Crystal record: Ca2MgZnN2I2 (Cmm2)

This crystal was derived from Mg3CdN2I2 (Cmm2; itself made from CdZn3Se4 by substitution) by replacing 66.7% of the Mg by Ca in an ordered pattern, then replacing Cd by Zn.

Method
Structure relaxed by PBEsol in the program VASP. Also run on that structure: the hybrid HSE06@PBE (GPAW). Relaxed separately: the machine-learned potential PET-OMat-S.

Computing times, on virtual CPUs of a shared server
Method | k-points | One run
PBEsol (VASP) | 5×5×4 | not given
HSE06@PBE (GPAW) | 3×3×2 | 2.1 min on 4 CPUs
PET-OMat-S | n/a | under 1 s on 1 CPU
One run is the wall time to compute the 8-atom cell from scratch, at fixed geometry with those k-points, plus any analysis of its bands, orbitals and charges, which differs between methods.

A machine-learned potential finds that this structure, once disturbed, distorts and gains at least 40 meV per atom. Spin-orbit coupling is left out of the properties listed below, though the crystal holds I. The formation energy's elemental references include the I2 molecule.

Properties
Property | Method and value
Band gap (eV) | PBEsol gives 0.63, HSE06@PBE gives 1.71
Formation energy (eV/atom) | PBEsol gives −0.808, PET-OMat-S gives −0.767
Volume per atom (Å³) | PBEsol gives 24.20, PET-OMat-S gives 25.43
Bulk modulus (GPa) | PET-OMat-S gives 37
Harmonic-mean electron mass (m_e) | PBEsol gives 0.289
Harmonic-mean hole mass (m_e) | PBEsol gives 1.79

In PBEsol the gap is direct; the valence edge is mainly N p.

Stability
At 0 K, PET-OMat-S finds a vibration that is very soft or unstable.

Structure
The crystal is orthorhombic (Cmm2). Its primitive cell in POSCAR format:
Ca2MgZnN2I2
1.0
3.6669 0 4.0094
3.6669 0 -4.0094
0 6.5852 0
N Mg Ca Zn I
2 1 2 1 2
Direct
0.2504 0.2504 0.7762
0.7496 0.7496 0.7762
0.5 0.5 0.9271
0 0.5 0.6028
0.5 0 0.6028
0 0 0.8501
0.7589 0.2411 0.2325
0.2411 0.7589 0.2325